Monoclinic Rb2Cr6O13 from first principles

The starting structure is that of Rb2Ti6O13 (C2/m), with Ti replaced by Cr.

VASP relaxed the atoms and the lattice in PBE+U, with PBE PAW potentials (O, Cr_pv, Rb_sv), a 520 eV cutoff, Gaussian smearing of 0.05 eV, U = 3.7 eV on Cr d and 6×6×3 k-points along the computed cell's own vectors. r2SCAN was run once at that geometry, with no U, from the same starting spins. Its potential for Cr has the 3p shell in the core. The spins are collinear and spin–orbit coupling is left out, so no moment has an orbital part. An atom's moment is the part within a sphere round it, so the atoms' moments needn't add up to the cell's. In a test, such moments on V to Ni lay typically 0.2 to 0.4 μB from measured ordered moments. In a test, a search of spin orders like the one below ended with antiparallel spins for three in four known antiferromagnets, and with parallel ones for seven in eight ferromagnets.

Computing times, on virtual CPUs of a shared Intel Xeon server
Method | k-points | Work | Runs | Total CPU time
PBE+U (VASP) | 6×6×3 | 1 cell of 21 atoms, relaxed | 7 | 15 h
r2SCAN (VASP) | 6×6×3 | 1 cell of 21 atoms, fixed geometry | 1 | 2 h
A total includes any relaxation, mostly from another method's geometry, and further runs for band edges, spin states, other properties or references, whose cells and meshes can differ.

In a metal, r2SCAN tends to overstate moments. The PBE+U formation energy is against the pure elements, each relaxed by the same method but with no U on Cr. It includes the fitted corrections of Wang et al. (2021) that the Materials Project uses: −0.687 eV for each O and −1.999 eV for each Cr. In a test on known compounds, such values lay typically 0.05 eV per atom from measured enthalpies, and over 0.18 in one case of ten. It doesn't show whether the crystal is stable against other compounds.

The crystal is monoclinic, C2/m (No. 12), with a = 15.658 Å, b = 3.922 Å, c = 8.946 Å, β = 100.3°. These and the sites are of the conventional cell, and the computed one has 21 atoms.

Element | Site | Position | Spin moment in PBE+U (μB) | Spin moment in r2SCAN (μB)
O | 2a | 0, 0, 0 | −0.28 | −0.11
O | 4i | 0.2353, 0, 0.2367 | −0.09 | −0.05
O | 4i | 0.0818, 0, 0.2922 | −0.24 | −0.22
O | 4i | 0.2967, 0, 0.5767 | −0.10 | −0.06
O | 4i | 0.1424, 0, 0.6141 | −0.20 | −0.17
O | 4i | 0.6435, 0, 0.1138 | −0.17 | −0.10
O | 4i | 0.8275, 0, 0.0828 | −0.23 | −0.18
Cr | 4i | 0.1171, 0, 0.0954 | 2.58 | 2.38
Cr | 4i | 0.1798, 0, 0.4321 | 2.35 | 2.27
Cr | 4i | 0.7598, 0, 0.2209 | 2.27 | 2.13
Rb | 4i | 0.4531, 0, 0.2529 | −0.01 | 0.00

Net spin moment of the 21-atom cell: PBE+U gives 12.00 μB, r2SCAN gives 12.00 μB
Formation energy: PBE+U gives −1.989 eV/atom
Volume: PBE+U gives 12.87 Å³ per atom

In PBE+U the state given has parallel spins, and no gap or one of under 0.1 eV. Its spins started with sizes of 4 μB on Cr. The crystal was first relaxed from a start with parallel spins, and two other patterns of signs were then tried at that geometry. The first state is the one given. The nearest other had antiparallel spins that cancel, and lay 115 meV per atom of Cr above it. An order that wasn't tried may lie lower. The relaxation kept the symmetry of the atoms and their starting spins. Any distortions of under 0.02 Å were then averaged out.